Computed properties of CoPtCu2 (R-3m)

The starting structure is that of Co (Fm-3m), with 1/2 of the Co replaced by Cu and 1/4 of the Co replaced by Pt in one ordered arrangement.

We optimised the atoms and lattice with plane-wave PBEsol in VASP, keeping the symmetry. For comparison we relaxed it with the machine-learned potential MACE-MPA-0.

Computing times, on virtual CPUs of a shared server
Method | k-points | One run
PBEsol (VASP) | 16×16×16 | 3 min on 4 CPUs
r2SCAN (VASP) | 16×16×16 | 6.5 min on 8 CPUs
MACE-MPA-0 | n/a | under 1 s on 1 CPU
One run is the wall time to compute the 4-atom cell from scratch, at fixed geometry with those k-points, plus any analysis of its bands, orbitals and charges, which differs between methods.

The plasma energy is the unscreened one, from the bands' slopes on the Fermi surface, which was sampled on a fine grid of its own, and not on the k-mesh. It is not the plasmon's energy, which is shifted by transitions between bands. Among metals that have been measured, Drude fits to optical data mostly come within 10% of such values for simple and noble metals. They are up to about 40% lower for transition metals and their compounds, and lower still for strongly correlated ones. The mean over directions is a root mean square. Spin-orbit coupling can matter with Pt: in tests on metals with 5d elements, it lowered the plasma energy by 5% typically and 17% at most. Bulk CoPtCu2 was computed with parallel spins. At its relaxed geometry under PBEsol, one antiparallel start ends about 175 meV per magnetic atom higher, and no other order was tried.

The crystal is trigonal (R-3m). Its primitive cell in fractional coordinates:
a, b, c = 2.617, 2.617, 8.475 Å; α, β, γ = 98.88°, 98.88°, 60°
Co 0 0 0
Cu 0.7458 0.7458 0.2374
Cu 0.2542 0.2542 0.7626
Pt 0.5 0.5 0.5

Property | Method and value
Formation energy (eV/atom) | PBEsol gives 0.055, MACE-MPA-0 gives 0.027
Spin moment per atom (μB) | PBEsol gives 0.43
Volume per atom (Å³) | PBEsol gives 12.36, MACE-MPA-0 gives 12.93
Drude plasma energy (mean over directions), in eV | PBEsol gives 6.52

It has no band gap in PBEsol, and the states at the Fermi level are mainly Co d and Pt d.

At 0 K, MACE-MPA-0 finds no imaginary vibration in a supercell of 64 atoms. In PBEsol it is unstable against its elements.